Monoclinic Li2Pd2PtSN8 from first principles

Li2Pd2PtSN8 was modelled from Li2Pd3TeO8 (R-3m; itself made from Li2Ni3TeO8 by substitution) by replacing Te by S, then replacing O by N, then replacing 33.3% of the Pd by Pt in an ordered pattern.

Structure relaxed by PBE in a DFT program. Relaxed separately: the machine-learned potential PET-MAD-S 1.6 and r2SCAN.

Computing times, on virtual CPUs of a shared Intel Xeon (Granite Rapids) server
Method | k-points | One run
PBE | 7×7×7 | 3.3 min on 1 CPU
r2SCAN | 7×7×7 | 4.6 min on 1 CPU
PET-MAD-S 1.6 | n/a | under 1 s on 1 CPU
One run is the wall time to compute the 14-atom cell from scratch, at fixed geometry with those k-points, plus any analysis of its bands, orbitals and charges, which differs between methods.

The density of states is a broadened average over interpolated bands, and can be 20% or more from the value at the Fermi level itself. The formation energy's elemental references include the S8 molecule.

Method | Formation energy (eV/atom) | Volume per atom (Å³) | Bulk modulus (GPa) | Density of states within 0.4 eV of E_F (states/eV per atom)
PBE | 0.795 | 10.94 | n/a | 0.57
PET-MAD-S 1.6 | 0.780 | 10.62 | 126 | n/a
r2SCAN | 0.753 | 10.65 | n/a | 0.53

It has no band gap in PBE, and the states at the Fermi level are mainly N p.

At 0 K, PET-MAD-S 1.6 finds no imaginary vibration at the zone centre. In PBE it is unstable against its elements.

data_Li2Pd2PtSN8
_symmetry_space_group_name_H-M 'C2/m'
_symmetry_Int_Tables_number 12
_cell_length_a 10.101
_cell_length_b 6.136
_cell_length_c 5.871
_cell_angle_alpha 90
_cell_angle_beta 122.68
_cell_angle_gamma 90
loop_
_atom_site_label
_atom_site_fract_x
_atom_site_fract_y
_atom_site_fract_z
Li1 0.1161 0 0.8699
N1 0.733 0 0.2542
N2 0.0068 0.2977 0.2881
N3 0.2909 0 0.3055
Pt1 0 0.5 0
Pd1 0.25 0.25 0.5
S1 0 0.5 0.5